Relaxed structures: Ti2Ni

Biaxial strain was applied to Ti2Ni in the (001) plane. Positive strain is tensile. The atoms and the rest of the lattice relaxed, so that the only stress is the imposed one.

Ti2Ni (I4/mmm), relaxed in LDA (our DFT code):
{"group": "I4/mmm", "cell": {"a": 2.942, "c": 9.454}, "sites": [["Ni", "2a", 0, 0, 0], ["Ti", "4e", 0, 0, 0.3428]]}

Ti2Ni (I4/mmm), relaxed in rMS-RPBEl (VASP):
{"group": "I4/mmm", "cell": {"a": 2.995, "c": 9.769}, "sites": [["Ni", "2a", 0, 0, 0], ["Ti", "4e", 0, 0, 0.3432]]}

Ti2Ni (I4/mmm), relaxed in HISS (our DFT code):
{"group": "I4/mmm", "cell": {"a": 2.955, "c": 9.81}, "sites": [["Ni", "2a", 0, 0, 0], ["Ti", "4e", 0, 0, 0.3418]]}

Ti2Ni (I4/mmm), -1.2% biaxial strain in the (001) plane, relaxed in r2SCAN (our DFT code):
{"group": "I4/mmm", "cell": {"a": 2.956, "c": 9.839}, "sites": [["Ni", "2a", 0, 0, 0], ["Ti", "4e", 0, 0, 0.3431]]}

Ti2Ni (I4/mmm), -1.2% biaxial strain in the (001) plane, relaxed in PBEsol (VASP):
{"group": "I4/mmm", "cell": {"a": 2.933, "c": 9.739}, "sites": [["Ni", "2a", 0, 0, 0], ["Ti", "4e", 0, 0, 0.3429]]}

Ti2Ni (I4/mmm), -1.2% biaxial strain in the (001) plane, relaxed in LDA (our DFT code):
{"group": "I4/mmm", "cell": {"a": 2.907, "c": 9.612}, "sites": [["Ni", "2a", 0, 0, 0], ["Ti", "4e", 0, 0, 0.343]]}

Ti2Ni (I4/mmm), -1.2% biaxial strain in the (001) plane, relaxed in rMS-RPBEl (VASP):
{"group": "I4/mmm", "cell": {"a": 2.959, "c": 9.932}, "sites": [["Ni", "2a", 0, 0, 0], ["Ti", "4e", 0, 0, 0.3434]]}

Ti2Ni (I4/mmm), -1.2% biaxial strain in the (001) plane, relaxed in r2SCAN+rVV10 (our DFT code):
{"group": "I4/mmm", "cell": {"a": 2.948, "c": 9.804}, "sites": [["Ni", "2a", 0, 0, 0], ["Ti", "4e", 0, 0, 0.3431]]}

Ti2Ni (I4/mmm), -1.2% biaxial strain in the (001) plane, relaxed in HSE06 (our DFT code):
{"group": "I4/mmm", "cell": {"a": 2.938, "c": 9.937}, "sites": [["Ni", "2a", 0, 0, 0], ["Ti", "4e", 0, 0, 0.3421]]}

Ti2Ni (I4/mmm), -1.2% biaxial strain in the (001) plane, relaxed in HISS (our DFT code):
{"group": "I4/mmm", "cell": {"a": 2.92, "c": 9.986}, "sites": [["Ni", "2a", 0, 0, 0], ["Ti", "4e", 0, 0, 0.342]]}

Ti2Ni (I4/mmm), +1.2% biaxial strain in the (001) plane, relaxed in r2SCAN (our DFT code):
{"group": "I4/mmm", "cell": {"a": 3.028, "c": 9.544}, "sites": [["Ni", "2a", 0, 0, 0], ["Ti", "4e", 0, 0, 0.3428]]}

Ti2Ni (I4/mmm), +1.2% biaxial strain in the (001) plane, relaxed in PBEsol (VASP):
{"group": "I4/mmm", "cell": {"a": 3.004, "c": 9.441}, "sites": [["Ni", "2a", 0, 0, 0], ["Ti", "4e", 0, 0, 0.3426]]}

Ti2Ni (I4/mmm), +1.2% biaxial strain in the (001) plane, relaxed in LDA (our DFT code):
{"group": "I4/mmm", "cell": {"a": 2.977, "c": 9.315}, "sites": [["Ni", "2a", 0, 0, 0], ["Ti", "4e", 0, 0, 0.3426]]}

Ti2Ni (I4/mmm), +1.2% biaxial strain in the (001) plane, relaxed in rMS-RPBEl (VASP):
{"group": "I4/mmm", "cell": {"a": 3.031, "c": 9.617}, "sites": [["Ni", "2a", 0, 0, 0], ["Ti", "4e", 0, 0, 0.3431]]}

Ti2Ni (I4/mmm), +1.2% biaxial strain in the (001) plane, relaxed in r2SCAN+rVV10 (our DFT code):
{"group": "I4/mmm", "cell": {"a": 3.02, "c": 9.508}, "sites": [["Ni", "2a", 0, 0, 0], ["Ti", "4e", 0, 0, 0.3427]]}

Ti2Ni (I4/mmm), +1.2% biaxial strain in the (001) plane, relaxed in HSE06 (our DFT code):
{"group": "I4/mmm", "cell": {"a": 3.01, "c": 9.608}, "sites": [["Ni", "2a", 0, 0, 0], ["Ti", "4e", 0, 0, 0.3416]]}

Ti2Ni (I4/mmm), +1.2% biaxial strain in the (001) plane, relaxed in HISS (our DFT code):
{"group": "I4/mmm", "cell": {"a": 2.991, "c": 9.645}, "sites": [["Ni", "2a", 0, 0, 0], ["Ti", "4e", 0, 0, 0.3415]]}

Ti2Ni (I4/mmm), +2.4% biaxial strain in the (001) plane, relaxed in r2SCAN (our DFT code):
{"group": "I4/mmm", "cell": {"a": 3.064, "c": 9.425}, "sites": [["Ni", "2a", 0, 0, 0], ["Ti", "4e", 0, 0, 0.3425]]}

Ti2Ni (I4/mmm), +2.4% biaxial strain in the (001) plane, relaxed in PBEsol (VASP):
{"group": "I4/mmm", "cell": {"a": 3.04, "c": 9.319}, "sites": [["Ni", "2a", 0, 0, 0], ["Ti", "4e", 0, 0, 0.3424]]}

Ti2Ni (I4/mmm), +2.4% biaxial strain in the (001) plane, relaxed in LDA (our DFT code):
{"group": "I4/mmm", "cell": {"a": 3.012, "c": 9.193}, "sites": [["Ni", "2a", 0, 0, 0], ["Ti", "4e", 0, 0, 0.3424]]}

Ti2Ni (I4/mmm), +2.4% biaxial strain in the (001) plane, relaxed in rMS-RPBEl (VASP):
{"group": "I4/mmm", "cell": {"a": 3.067, "c": 9.504}, "sites": [["Ni", "2a", 0, 0, 0], ["Ti", "4e", 0, 0, 0.343]]}

Ti2Ni (I4/mmm), +2.4% biaxial strain in the (001) plane, relaxed in r2SCAN+rVV10 (our DFT code):
{"group": "I4/mmm", "cell": {"a": 3.056, "c": 9.389}, "sites": [["Ni", "2a", 0, 0, 0], ["Ti", "4e", 0, 0, 0.3425]]}

Ti2Ni (I4/mmm), +2.4% biaxial strain in the (001) plane, relaxed in HSE06 (our DFT code):
{"group": "I4/mmm", "cell": {"a": 3.046, "c": 9.49}, "sites": [["Ni", "2a", 0, 0, 0], ["Ti", "4e", 0, 0, 0.3415]]}

Ti2Ni (I4/mmm), +2.4% biaxial strain in the (001) plane, relaxed in HISS (our DFT code):
{"group": "I4/mmm", "cell": {"a": 3.026, "c": 9.51}, "sites": [["Ni", "2a", 0, 0, 0], ["Ti", "4e", 0, 0, 0.3413]]}

Ti2Ni (I4/mmm), +2.4% biaxial strain in the (001) plane, other dimensions held, relaxed in r2SCAN (our DFT code):
{"group": "I4/mmm", "cell": {"a": 3.064, "c": 9.68}, "sites": [["Ni", "2a", 0, 0, 0], ["Ti", "4e", 0, 0, 0.3429]]}

Ti2Ni (I4/mmm), +2.4% biaxial strain in the (001) plane, other dimensions held, relaxed in PBEsol (VASP):
{"group": "I4/mmm", "cell": {"a": 3.04, "c": 9.58}, "sites": [["Ni", "2a", 0, 0, 0], ["Ti", "4e", 0, 0, 0.3428]]}

Ti2Ni (I4/mmm), +2.4% biaxial strain in the (001) plane, other dimensions held, relaxed in LDA (our DFT code):
{"group": "I4/mmm", "cell": {"a": 3.012, "c": 9.454}, "sites": [["Ni", "2a", 0, 0, 0], ["Ti", "4e", 0, 0, 0.3429]]}

Ti2Ni (I4/mmm), +2.4% biaxial strain in the (001) plane, other dimensions held, relaxed in rMS-RPBEl (VASP):
{"group": "I4/mmm", "cell": {"a": 3.067, "c": 9.77}, "sites": [["Ni", "2a", 0, 0, 0], ["Ti", "4e", 0, 0, 0.3433]]}

Ti2Ni (I4/mmm), +2.4% biaxial strain in the (001) plane, other dimensions held, relaxed in r2SCAN+rVV10 (our DFT code):
{"group": "I4/mmm", "cell": {"a": 3.056, "c": 9.644}, "sites": [["Ni", "2a", 0, 0, 0], ["Ti", "4e", 0, 0, 0.3429]]}

Ti2Ni (I4/mmm), +2.4% biaxial strain in the (001) plane, other dimensions held, relaxed in HSE06 (our DFT code):
{"group": "I4/mmm", "cell": {"a": 3.046, "c": 9.756}, "sites": [["Ni", "2a", 0, 0, 0], ["Ti", "4e", 0, 0, 0.3417]]}

Ti2Ni (I4/mmm), +2.4% biaxial strain in the (001) plane, other dimensions held, relaxed in HISS (our DFT code):
{"group": "I4/mmm", "cell": {"a": 3.026, "c": 9.809}, "sites": [["Ni", "2a", 0, 0, 0], ["Ti", "4e", 0, 0, 0.3416]]}
